Trigonal Ti2CSi from first principles

This crystal was built from Ta2CSi (R-3m; itself made from TaC by substitution) by replacing Ta by Ti.

Method
GPAW relaxed the cell in PBEsol, with GPAW's PBE PAW data sets, plane waves to 550 eV, Gaussian smearing of 0.1 eV. A copy was also relaxed with the machine-learned potential PET-MAD-S 1.6.

Computing times, on virtual CPUs of a shared server
Method | k-points | One run
PBEsol (GPAW) | 14×14×14 | 2.5 min on 6 CPUs
PET-MAD-S 1.6 | n/a | under 1 s on 1 CPU
One run is the wall time to compute the 4-atom cell from scratch, at fixed geometry with those k-points, plus any analysis of its bands, orbitals and charges, which differs between methods.

A machine-learned potential finds that this structure, once disturbed, distorts and gains at least 13 meV per atom. The density of states is a broadened average over interpolated bands, and can be 20% or more from the value at the Fermi level itself. The formation energy's elemental references include diamond-cubic C. The Fermi velocity is from interpolated bands, which at times puts it 10 to 20% too low.

Structure
data_Ti2CSi
_symmetry_space_group_name_H-M 'R-3m'
_symmetry_Int_Tables_number 166
_cell_length_a 3.026
_cell_length_b 3.026
_cell_length_c 19.313
_cell_angle_alpha 90
_cell_angle_beta 90
_cell_angle_gamma 120
loop_
_atom_site_label
_atom_site_fract_x
_atom_site_fract_y
_atom_site_fract_z
C1 0 0 0.5
Si1 0 0 0
Ti1 0 0 0.2271

Properties
Property | PBEsol | PET-MAD-S 1.6
Formation energy (eV/atom) | −0.790 | −0.831
Volume per atom (Å³) | 12.76 | 13.04
Bulk modulus (GPa) | n/a | 145
Density of states at E_F (states/eV per atom) | 0.46 | n/a
Mean Fermi velocity (10⁵ m/s) | 4.1 | n/a

It has no band gap in PBEsol, and the states at the Fermi level are mainly Ti d.

Stability
At 0 K, PET-MAD-S 1.6 finds it unstable, with imaginary vibration in a supercell of 16 atoms (down to 136i cm⁻¹).